Relaxed structures: NaInTiF6

In NaInTiF6, every Ti atom was replaced by Mo, Sn or Hf. Each began in the structure of NaInTiF6, and the atoms and the lattice relaxed within its symmetry.

NaInTiF6 (P312), relaxed in PBEsol (GPAW):
{"group": "P312", "cell": {"a": 5.7, "c": 5.406}, "sites": [["F", "6l", 0.3866, 0.0706, 0.8019], ["In", "1d", "1/3", "2/3", 0.5], ["Na", "1a", 0, 0, 0], ["Ti", "1e", "2/3", "1/3", 0]]}

NaInTiF6 (P312), relaxed in r2SCAN (VASP):
{"group": "P312", "cell": {"a": 5.662, "c": 5.498}, "sites": [["F", "6l", 0.3835, 0.0702, 0.805], ["In", "1d", "1/3", "2/3", 0.5], ["Na", "1a", 0, 0, 0], ["Ti", "1e", "2/3", "1/3", 0]]}

NaInSnF6 (P312), relaxed in PBEsol (GPAW):
{"group": "P312", "cell": {"a": 5.832, "c": 5.456}, "sites": [["F", "6l", 0.376, 0.0595, 0.7963], ["In", "1d", "1/3", "2/3", 0.5], ["Na", "1a", 0, 0, 0], ["Sn", "1e", "2/3", "1/3", 0]]}

NaInSnF6 (P312), relaxed in r2SCAN (VASP):
{"group": "P312", "cell": {"a": 5.798, "c": 5.514}, "sites": [["F", "6l", 0.3726, 0.0596, 0.7985], ["In", "1d", "1/3", "2/3", 0.5], ["Na", "1a", 0, 0, 0], ["Sn", "1e", "2/3", "1/3", 0]]}

NaInHfF6 (P312), relaxed in PBEsol (GPAW) (doubtful):
{"group": "P312", "cell": {"a": 5.877, "c": 5.499}, "sites": [["F", "6l", 0.372, 0.0614, 0.7959], ["Hf", "1e", "2/3", "1/3", 0], ["In", "1d", "1/3", "2/3", 0.5], ["Na", "1a", 0, 0, 0]]}

NaInHfF6 (P312), relaxed in r2SCAN (VASP):
{"group": "P312", "cell": {"a": 5.828, "c": 5.521}, "sites": [["F", "6l", 0.3703, 0.0635, 0.7979], ["Hf", "1e", "2/3", "1/3", 0], ["In", "1d", "1/3", "2/3", 0.5], ["Na", "1a", 0, 0, 0]]}

NaInMoF6 (P312), held on the lattice of NaInTiF6, spin-polarized, relaxed in PBEsol (GPAW):
{"group": "P312", "cell": {"a": 5.699, "c": 5.408}, "sites": [["F", "6l", 0.3747, 0.0577, 0.7959], ["In", "1d", "1/3", "2/3", 0.5], ["Mo", "1e", "2/3", "1/3", 0], ["Na", "1a", 0, 0, 0]]}
